Relaxed structures: Hf3TiS2Se6

Sheets with different numbers of (100) layers were taken from layered Hf3TiS2Se6, stacked as in the bulk. Indices refer to the conventional cell of the ordered crystal (C2/m). Each sheet stands free in vacuum, and its atoms and in-plane lattice relaxed.

Hf3TiS2Se6 (C2/m), relaxed in rVV10 (our DFT code):
{"group": "C2/m", "cell": {"a": 13.842, "b": 3.715, "c": 12.865, "beta": 117.92}, "sites": [["Hf", "2a", 0, 0, 0], ["Hf", "4i", 0.0025, 0.5, 0.7508], ["S", "4i", 0.1173, 0.5, 0.9755], ["Se", "4i", 0.125, 0.5, 0.484], ["Se", "4i", 0.1302, 0, 0.7273], ["Se", "4i", 0.1321, 0, 0.2341], ["Ti", "2c", 0, 0, 0.5]]}

A sheet of Hf3TiS2Se6 (C2/m), 1 layer, relaxed in HSE06+D3 (VASP):
12
Lattice="3.6679 0 0 0 12.6734 0 0 0 16.2306" pbc="T T F"
Se 0 10.57 6.483
Se 0 4.273 6.596
Se 1.834 7.302 6.594
S 1.834 1.084 6.731
Hf 0 0 8.115
Ti 0 6.337 8.115
Hf 1.834 9.495 8.077
Hf 1.834 3.179 8.154
S 1.834 11.589 9.499
Se 1.834 5.371 9.636
Se 0 8.4 9.635
Se 0 2.103 9.748

A sheet of Hf3TiS2Se6 (C2/m), 1 layer, relaxed in rVV10 (our DFT code):
12
Lattice="3.7157 0 0 0 12.8625 0 0 0 16.2306" pbc="T T F"
Se 0 10.726 6.453
Se 0 4.337 6.56
Se 1.858 7.419 6.567
S 1.858 1.099 6.712
Hf 0 0 8.115
Hf 1.858 3.227 8.146
Ti 0 6.431 8.115
Hf 1.858 9.636 8.084
S 1.858 11.764 9.519
Se 1.858 5.443 9.664
Se 0 8.526 9.671
Se 0 2.136 9.777

A sheet of Hf3TiS2Se6 (C2/m), 1 layer, relaxed in r2SCAN+D3(BJ) (our DFT code):
12
Lattice="3.681 0 0 0 12.7372 0 0 0 16.2306" pbc="T T F"
Se 0 10.623 6.482
Se 0 4.292 6.593
Se 1.84 7.344 6.593
S 1.84 1.09 6.73
Hf 0 0 8.115
Ti 0 6.369 8.115
Hf 1.84 9.542 8.078
Hf 1.84 3.195 8.152
S 1.84 11.648 9.501
Se 1.84 5.393 9.637
Se 0 8.445 9.637
Se 0 2.114 9.748

A sheet of Hf3TiS2Se6 (C2/m), 2 layers, relaxed in HSE06+D3 (VASP):
24
Lattice="3.6649 0 0 0 12.6634 0 0 0 22.3472" pbc="T T F"
Se 0 10.545 6.399
Se 0 4.267 6.487
Se 1.832 7.289 6.509
S 1.832 1.059 6.633
Hf 1.832 3.161 8.036
Ti 0 6.319 8.03
Hf 1.832 9.474 7.998
Hf 0 12.647 8.028
S 1.832 11.57 9.419
Se 1.832 5.342 9.538
Se 0 2.098 9.635
Se 0 8.379 9.55
Se 1.832 7.376 12.712
Se 1.832 1.095 12.797
Se 0 4.132 12.809
S 0 10.567 12.928
Hf 0 0 14.349
Ti 1.832 3.155 14.317
Hf 0 6.313 14.311
Hf 1.832 9.49 14.319
S 0 8.415 15.714
Se 0 2.185 15.838
Se 1.832 5.207 15.86
Se 1.832 11.592 15.948

A sheet of Hf3TiS2Se6 (C2/m), 2 layers, relaxed in rVV10 (our DFT code):
24
Lattice="3.7148 0 0 0 12.8617 0 0 0 22.3472" pbc="T T F"
Se 0 4.348 6.524
Se 0 10.71 6.459
Se 1.857 7.416 6.575
S 1.857 1.067 6.695
Hf 1.857 3.217 8.084
Ti 0 6.434 8.133
Hf 1.857 9.631 8.093
Hf 0 12.851 8.119
S 1.857 11.758 9.536
Se 0 2.144 9.732
Se 1.857 5.41 9.651
Se 0 8.519 9.68
Se 1.857 7.479 12.615
Se 1.857 1.103 12.667
Se 0 4.213 12.697
S 0 10.726 12.811
Ti 1.857 3.189 14.215
Hf 1.857 9.633 14.228
Hf 0 6.405 14.263
Hf 0 12.853 14.255
S 0 8.556 15.652
Se 0 2.206 15.772
Se 1.857 5.275 15.823
Se 1.857 11.774 15.888

A sheet of Hf3TiS2Se6 (C2/m), 2 layers, relaxed in r2SCAN+D3(BJ) (our DFT code):
24
Lattice="3.6775 0 0 0 12.7272 0 0 0 22.3472" pbc="T T F"
Se 0 10.601 6.485
Se 0 4.296 6.561
Se 1.839 7.336 6.597
S 1.839 1.063 6.711
Hf 1.839 3.184 8.102
Ti 0 6.361 8.123
Hf 1.839 9.529 8.085
Hf 0 12.717 8.113
S 1.839 11.635 9.511
Se 1.839 5.361 9.622
Se 0 8.43 9.641
Se 0 2.117 9.707
Se 1.839 7.405 12.64
Se 1.839 1.092 12.706
Se 0 4.161 12.725
S 0 10.615 12.836
Ti 1.839 3.161 14.224
Hf 0 6.338 14.246
Hf 1.839 9.532 14.234
Hf 0 12.72 14.262
S 0 8.459 15.636
Se 0 2.186 15.75
Se 1.839 5.226 15.787
Se 1.839 11.649 15.862
